Monoclinic MnZnPI from first principles

The starting structure is that of CdMnTe2 (R3m), with Te replaced by equal parts of P and I and Cd replaced by Zn in one ordered arrangement.

Method
Structure relaxed by PBE in the program GPAW.

Computing times, on virtual CPUs of a shared server
Method | k-points | One run
PBE (GPAW) | 10×6×6 | 6.7 min on 8 CPUs
One run is the wall time to compute the 8-atom cell from scratch, at fixed geometry with those k-points, plus any analysis of its bands, orbitals and charges, which differs between methods.

The density of states is a broadened average over interpolated bands, and can be 20% or more from the value at the Fermi level itself. The formation energy's elemental references include the I2 molecule, antiferromagnetic fcc Mn and orthorhombic P. Bulk MnZnPI was computed with one antiparallel order, which can lower its symmetry. At its relaxed geometry under PBE, the parallel order ends about 150 meV per magnetic atom higher, and no other order was tried.

Structure
The crystal is monoclinic (Cm). Its 8-atom cell in POSCAR format:
MnZnPI
1.0
0 0 4.208
2.1766 -6.7076 0
7.5047 -0.0016 0
P Mn Zn I
2 2 2 2
Direct
0 0.1291 0.6106
0.5 0.6291 0.6106
0.5 0.9765 0.5741
0 0.4765 0.5741
0 0.0257 0.9264
0.5 0.5257 0.9264
0.5 0.1186 0.1389
0 0.6186 0.1388

Properties
Method | Formation energy (eV/atom) | Volume per atom (Å³) | Density of states within 0.4 eV of E_F (states/eV per atom)
PBE | −0.152 | 26.48 | 0.17

It has no band gap in PBE.

Stability
The machine-learned potential PET-OMat-S relaxes the crystal into a higher symmetry, or very nearly so.